Relaxed structures: Zr3IrCoNiAl3

The Co and Ir atoms of Zr3IrCoNiAl3 were arranged in different patterns on the sites that they share. All patterns used one cell of 18 atoms with 4 of these sites, and the atoms and the lattice relaxed.

Zr3IrCoNiAl3 (P-6), relaxed in r2SCAN (VASP):
{"group": "P-6", "cell": {"a": 7.025, "c": 3.416}, "sites": [["Al", "3k", 0.4195, 0.3338, 0.5], ["Co", "1b", 0, 0, 0.5], ["Ir", "1d", "1/3", "2/3", 0.5], ["Ni", "1e", "2/3", "1/3", 0], ["Zr", "3j", 0.0713, 0.3231, 0]]}

Zr3IrCoNiAl3 (P-6), relaxed in PBEsol (VASP):
{"group": "P-6", "cell": {"a": 6.989, "c": 3.396}, "sites": [["Al", "3k", 0.4175, 0.0839, 0.5], ["Co", "1b", 0, 0, 0.5], ["Ir", "1d", "1/3", "2/3", 0.5], ["Ni", "1e", "2/3", "1/3", 0], ["Zr", "3j", 0.0701, 0.7475, 0]]}

Zr3IrCoNiAl3 (P-6), relaxed in mBEEF (VASP):
{"group": "P-6", "cell": {"a": 6.978, "c": 3.411}, "sites": [["Al", "3k", 0.4193, 0.0854, 0.5], ["Co", "1b", 0, 0, 0.5], ["Ir", "1d", "1/3", "2/3", 0.5], ["Ni", "1e", "2/3", "1/3", 0], ["Zr", "3j", 0.0722, 0.7482, 0]]}

Zr3IrCoNiAl3 (P-62c), relaxed in PBEsol (VASP):
{"group": "P-62c", "cell": {"a": 6.999, "c": 6.792}, "sites": [["Al", "6h", 0.0062, 0.253, 0.75], ["Co", "2d", "1/3", "2/3", 0.75], ["Ir", "2c", "1/3", "2/3", 0.25], ["Ni", "2a", 0, 0, 0], ["Zr", "6g", 0, 0.5927, 0]]}

Zr3IrCoNiAl3 (P-62c), relaxed in mBEEF (VASP):
{"group": "P-62c", "cell": {"a": 6.987, "c": 6.826}, "sites": [["Al", "6h", 0.0052, 0.2508, 0.75], ["Co", "2d", "1/3", "2/3", 0.75], ["Ir", "2c", "1/3", "2/3", 0.25], ["Ni", "2a", 0, 0, 0], ["Zr", "6g", 0, 0.5912, 0]]}

Zr3IrCoNiAl3 (P-62m), relaxed in PBEsol (VASP):
{"group": "P-62m", "cell": {"a": 6.994, "c": 6.786}, "sites": [["Al", "3f", 0, 0.2457, 0], ["Al", "3g", 0, 0.2538, 0.5], ["Co", "2d", "1/3", "2/3", 0.5], ["Ir", "2c", "1/3", "2/3", 0], ["Ni", "2e", 0, 0, 0.2557], ["Zr", "6i", 0, 0.5921, 0.2558]]}

Zr3IrCoNiAl3 (P-62m), relaxed in mBEEF (VASP):
{"group": "P-62m", "cell": {"a": 6.984, "c": 6.817}, "sites": [["Al", "3f", 0, 0.2465, 0], ["Al", "3g", 0, 0.2494, 0.5], ["Co", "2d", "1/3", "2/3", 0.5], ["Ir", "2c", "1/3", "2/3", 0], ["Ni", "2e", 0, 0, 0.2517], ["Zr", "6i", 0, 0.5904, 0.2557]]}
